Relaxed structures: Ba3In2WO9

In Ba3In2WO9, every In atom was replaced by Al, Sc or Ga. Each began in the structure of Ba3In2WO9, and the atoms and the lattice relaxed within its symmetry.

Ba3In2WO9 (P-3m1), relaxed in r2SCAN:
{"group": "P-3m1", "cell": {"a": 5.891, "c": 7.215}, "sites": [["Ba", "1a", 0, 0, 0], ["Ba", "2d", "1/3", "2/3", 0.3128], ["In", "2d", "1/3", "2/3", 0.8324], ["O", "3e", 0, 0.5, 0], ["O", "6i", 0.1552, 0.3104, 0.6523], ["W", "1b", 0, 0, 0.5]]}

Ba3In2WO9 (P-3m1), relaxed in PBEsol:
{"group": "P-3m1", "cell": {"a": 5.867, "c": 7.183}, "sites": [["Ba", "1a", 0, 0, 0], ["Ba", "2d", "1/3", "2/3", 0.3102], ["In", "2d", "1/3", "2/3", 0.831], ["O", "3e", 0, 0.5, 0], ["O", "6i", 0.1555, 0.3109, 0.6529], ["W", "1b", 0, 0, 0.5]]}

Ba3In2WO9 (P-3m1), relaxed in r2SCAN+D3(BJ):
{"group": "P-3m1", "cell": {"a": 5.873, "c": 7.195}, "sites": [["Ba", "1a", 0, 0, 0], ["Ba", "2d", "1/3", "2/3", 0.3128], ["In", "2d", "1/3", "2/3", 0.8321], ["O", "3e", 0, 0.5, 0], ["O", "6i", 0.1554, 0.3109, 0.6524], ["W", "1b", 0, 0, 0.5]]}

Ba3Al2WO9 (P-3m1), relaxed in PBEsol:
{"group": "P-3m1", "cell": {"a": 5.559, "c": 6.835}, "sites": [["Al", "2d", "1/3", "2/3", 0.8564], ["Ba", "1a", 0, 0, 0], ["Ba", "2d", "1/3", "2/3", 0.3238], ["O", "3e", 0, 0.5, 0], ["O", "6i", 0.1646, 0.3292, 0.6629], ["W", "1b", 0, 0, 0.5]]}

Ba3Al2WO9 (P-3m1), relaxed in r2SCAN+D3(BJ):
{"group": "P-3m1", "cell": {"a": 5.57, "c": 6.851}, "sites": [["Al", "2d", "1/3", "2/3", 0.8584], ["Ba", "1a", 0, 0, 0], ["Ba", "2d", "1/3", "2/3", 0.3253], ["O", "3e", 0, 0.5, 0], ["O", "6i", 0.1642, 0.3284, 0.6626], ["W", "1b", 0, 0, 0.5]]}

Ba3Sc2WO9 (P-3m1), relaxed in PBEsol:
{"group": "P-3m1", "cell": {"a": 5.787, "c": 7.104}, "sites": [["Ba", "1a", 0, 0, 0], ["Ba", "2d", "1/3", "2/3", 0.3232], ["O", "3e", 0, 0.5, 0], ["O", "6i", 0.1578, 0.3156, 0.6554], ["Sc", "2d", "1/3", "2/3", 0.8423], ["W", "1b", 0, 0, 0.5]]}

Ba3Sc2WO9 (P-3m1), relaxed in r2SCAN+D3(BJ):
{"group": "P-3m1", "cell": {"a": 5.805, "c": 7.126}, "sites": [["Ba", "1a", 0, 0, 0], ["Ba", "2d", "1/3", "2/3", 0.324], ["O", "3e", 0, 0.5, 0], ["O", "6i", 0.1573, 0.3145, 0.6548], ["Sc", "2d", "1/3", "2/3", 0.8426], ["W", "1b", 0, 0, 0.5]]}

Ba3Ga2WO9 (P-3m1), relaxed in PBEsol:
{"group": "P-3m1", "cell": {"a": 5.643, "c": 6.93}, "sites": [["Ba", "1a", 0, 0, 0], ["Ba", "2d", "1/3", "2/3", 0.3216], ["Ga", "2d", "1/3", "2/3", 0.8501], ["O", "3e", 0, 0.5, 0], ["O", "6i", 0.162, 0.324, 0.6596], ["W", "1b", 0, 0, 0.5]]}

Ba3Ga2WO9 (P-3m1), relaxed in r2SCAN+D3(BJ):
{"group": "P-3m1", "cell": {"a": 5.651, "c": 6.941}, "sites": [["Ba", "1a", 0, 0, 0], ["Ba", "2d", "1/3", "2/3", 0.3232], ["Ga", "2d", "1/3", "2/3", 0.8518], ["O", "3e", 0, 0.5, 0], ["O", "6i", 0.1617, 0.3235, 0.6594], ["W", "1b", 0, 0, 0.5]]}

Ba3Ga2WO9 (P-3m1), held on the lattice of Ba3In2WO9, relaxed in r2SCAN:
{"group": "P-3m1", "cell": {"a": 5.891, "c": 7.215}, "sites": [["Ba", "1a", 0, 0, 0], ["Ba", "2d", "1/3", "2/3", 0.337], ["Ga", "2d", "1/3", "2/3", 0.867], ["O", "3e", 0, 0.5, 0], ["O", "6i", 0.1568, 0.3136, 0.6562], ["W", "1b", 0, 0, 0.5]]}

Ba3Ga2WO9 (P-3m1), held on the lattice of Ba3In2WO9, relaxed in PBEsol:
{"group": "P-3m1", "cell": {"a": 5.867, "c": 7.182}, "sites": [["Ba", "1a", 0, 0, 0], ["Ba", "2d", "1/3", "2/3", 0.3325], ["Ga", "2d", "1/3", "2/3", 0.8622], ["O", "3e", 0, 0.5, 0], ["O", "6i", 0.1575, 0.315, 0.6567], ["W", "1b", 0, 0, 0.5]]}

Ba3Ga2WO9 (P-3m1), held on the lattice of Ba3In2WO9, relaxed in r2SCAN+D3(BJ):
{"group": "P-3m1", "cell": {"a": 5.873, "c": 7.195}, "sites": [["Ba", "1a", 0, 0, 0], ["Ba", "2d", "1/3", "2/3", 0.3352], ["Ga", "2d", "1/3", "2/3", 0.8654], ["O", "3e", 0, 0.5, 0], ["O", "6i", 0.1572, 0.3144, 0.6565], ["W", "1b", 0, 0, 0.5]]}
